Relaxed structures: Ti2NbN3

The amount of C in Ti2NbN3 was varied, by putting it in place of one N atom (site 3 of 4) in cells of 24 and 12 atoms. In each cell the atoms and the lattice relaxed.

Ti2NbN3 (Pmmm), relaxed in PBEsol (VASP):
{"group": "Pmmm", "cell": {"a": 3.015, "b": 4.276, "c": 9.062}, "sites": [["N", "1d", 0.5, 0, 0.5], ["N", "1e", 0, 0.5, 0], ["N", "2r", 0, 0.5, 0.3331], ["N", "2s", 0.5, 0, 0.1589], ["Nb", "2q", 0, 0, 0.3296], ["Ti", "1a", 0, 0, 0], ["Ti", "1h", 0.5, 0.5, 0.5], ["Ti", "2t", 0.5, 0.5, 0.1653]]}

C substituting for N (site 3 of 4) in Ti2NbN3 (Pmmm), 8.33% C, relaxed in r2SCAN (VASP):
{"group": "Fmmm", "cell": {"a": 6.092, "b": 8.614, "c": 18.313}, "sites": [["C", "4a", 0, 0, 0], ["N", "4b", 0, 0, 0.5], ["N", "8f", 0.25, 0.25, 0.25], ["N", "8i", 0, 0, 0.1667], ["N", "8i", 0, 0, 0.3336], ["N", "16j", 0.25, 0.25, 0.0802], ["Nb", "16m", 0, 0.25, 0.3344], ["Ti", "8d", 0.25, 0, 0.25], ["Ti", "8h", 0, 0.2449, 0], ["Ti", "16n", 0.2475, 0, 0.0813]]}

C substituting for N (site 3 of 4) in Ti2NbN3 (Pmmm), 8.33% C, relaxed in PBEsol (VASP):
{"group": "Fmmm", "cell": {"a": 6.047, "b": 8.547, "c": 18.165}, "sites": [["C", "4a", 0, 0, 0], ["N", "4b", 0, 0, 0.5], ["N", "8f", 0.25, 0.25, 0.25], ["N", "8i", 0, 0, 0.1666], ["N", "8i", 0, 0, 0.3335], ["N", "16j", 0.25, 0.25, 0.0801], ["Nb", "16m", 0, 0.2499, 0.1654], ["Ti", "8d", 0.25, 0, 0.25], ["Ti", "8h", 0, 0.2461, 0], ["Ti", "16n", 0.2483, 0, 0.0816]]}

C substituting for N (site 3 of 4) in Ti2NbN3 (Pmmm), 16.7% C, relaxed in r2SCAN (VASP):
12
Lattice="3.0531 0 0 0 4.3149 0 0 0 9.1619" pbc="T T T"
Ti 0 0 0
C 0 2.157 0
N 1.527 0 1.484
Ti 1.527 2.157 1.484
Nb 0 0 3.051
N 0 2.157 3.058
N 1.527 0 4.581
Ti 1.527 2.157 4.581
Nb 0 0 6.11
N 0 2.157 6.104
N 1.527 0 7.678
Ti 1.527 2.157 7.678

C substituting for N (site 3 of 4) in Ti2NbN3 (Pmmm), 16.7% C, relaxed in PBEsol (VASP):
12
Lattice="3.0303 0 0 0 4.2824 0 0 0 9.0867" pbc="T T T"
Ti 0 0 0
C 0 2.141 0
N 1.515 0 1.468
Ti 1.515 2.141 1.48
Nb 0 0 3.02
N 0 2.141 3.031
N 1.515 0 4.543
Ti 1.515 2.141 4.543
Nb 0 0 6.067
N 0 2.141 6.055
N 1.515 0 7.619
Ti 1.515 2.141 7.606
